Relaxed structures: Sc2Co

In Sc2Co, a fraction x of the Sc atoms was replaced by Hf. Every composition used one cell of 12 atoms with 8 of these sites, and the atoms and the lattice relaxed.

Sc2Co (I4/mcm), relaxed in SCAN+rVV10 (VASP):
{"group": "I4/mcm", "cell": {"a": 6.247, "c": 5.601}, "sites": [["Co", "4a", 0, 0, 0.25], ["Sc", "8h", 0.1795, 0.3205, 0]]}

Sc2Co (I4/mcm), relaxed in r2SCAN+SOC (our DFT code):
{"group": "I4/mcm", "cell": {"a": 6.276, "c": 5.625}, "sites": [["Co", "4a", 0, 0, 0.25], ["Sc", "8h", 0.1791, 0.3209, 0]]}

Sc2Co (I4/mcm), relaxed in HSE12s (our DFT code):
{"group": "I4/mcm", "cell": {"a": 6.247, "c": 5.718}, "sites": [["Co", "4a", 0, 0, 0.25], ["Sc", "8h", 0.1837, 0.3163, 0]]}

HfSc3Co2 (Fmm2), relaxed in PBEsol (our DFT code):
{"group": "Fmm2", "cell": {"a": 5.541, "b": 8.608, "c": 8.91}, "sites": [["Co", "8b", 0.25, 0.25, 0.2548], ["Hf", "4a", 0, 0, 0.3166], ["Sc", "4a", 0, 0, 0.6753], ["Sc", "8c", 0, 0.1783, 0.9992]]}

HfScCo (Ima2), relaxed in r2SCAN (our DFT code):
{"group": "Ima2", "cell": {"a": 5.592, "b": 6.41, "c": 6.04}, "sites": [["Co", "4a", 0, 0, 0.2612], ["Hf", "4b", 0.25, 0.6904, 0.0689], ["Sc", "4b", 0.25, 0.1731, 0.9199]]}

HfScCo (Ima2), relaxed in PBEsol (our DFT code):
{"group": "Ima2", "cell": {"a": 5.527, "b": 6.301, "c": 6.047}, "sites": [["Co", "4a", 0, 0, 0.2593], ["Hf", "4b", 0.25, 0.6883, 0.0701], ["Sc", "4b", 0.25, 0.1734, 0.9206]]}

HfScCo (Ima2), relaxed in SCAN+rVV10 (VASP):
{"group": "Ima2", "cell": {"a": 5.544, "b": 6.388, "c": 5.945}, "sites": [["Co", "4a", 0, 0, 0.2643], ["Hf", "4b", 0.25, 0.6948, 0.0696], ["Sc", "4b", 0.25, 0.1716, 0.916]]}

HfScCo (Ima2), relaxed in r2SCAN+SOC (our DFT code):
{"group": "Ima2", "cell": {"a": 5.588, "b": 6.379, "c": 6.067}, "sites": [["Co", "4a", 0, 0, 0.2608], ["Hf", "4b", 0.25, 0.6895, 0.0686], ["Sc", "4b", 0.25, 0.1732, 0.9207]]}

HfScCo (Ima2), relaxed in HSE06 (our DFT code):
{"group": "Ima2", "cell": {"a": 5.65, "b": 6.416, "c": 6.006}, "sites": [["Co", "4a", 0, 0, 0.2613], ["Hf", "4b", 0.25, 0.6922, 0.0659], ["Sc", "4b", 0.25, 0.1753, 0.9229]]}

HfScCo (Ima2), relaxed in HSE12s (our DFT code):
{"group": "Ima2", "cell": {"a": 5.7, "b": 6.351, "c": 6.045}, "sites": [["Co", "4a", 0, 0, 0.2594], ["Hf", "4b", 0.25, 0.6905, 0.0636], ["Sc", "4b", 0.25, 0.1771, 0.927]]}

Hf3ScCo2 (Fmm2), relaxed in r2SCAN (our DFT code):
{"group": "Fmm2", "cell": {"a": 5.57, "b": 8.903, "c": 8.683}, "sites": [["Co", "8b", 0.25, 0.25, 0.2468], ["Hf", "4a", 0, 0, 0.1834], ["Hf", "8c", 0, 0.1789, 0.4985], ["Sc", "4a", 0, 0, 0.8262]]}

Hf3ScCo2 (Fmm2), relaxed in PBEsol (our DFT code):
{"group": "Fmm2", "cell": {"a": 5.495, "b": 8.799, "c": 8.666}, "sites": [["Co", "8b", 0.25, 0.25, 0.2472], ["Hf", "4a", 0, 0, 0.1812], ["Hf", "8c", 0, 0.1776, 0.4987], ["Sc", "4a", 0, 0, 0.827]]}

Hf2Co (I4/mcm), relaxed in SCAN+rVV10 (VASP):
{"group": "I4/mcm", "cell": {"a": 6.149, "c": 5.441}, "sites": [["Co", "4a", 0, 0, 0.25], ["Hf", "8h", 0.1761, 0.3239, 0]]}

Hf2Co (I4/mcm), relaxed in r2SCAN+SOC (our DFT code):
{"group": "I4/mcm", "cell": {"a": 6.218, "c": 5.506}, "sites": [["Co", "4a", 0, 0, 0.25], ["Hf", "8h", 0.1764, 0.3236, 0]]}
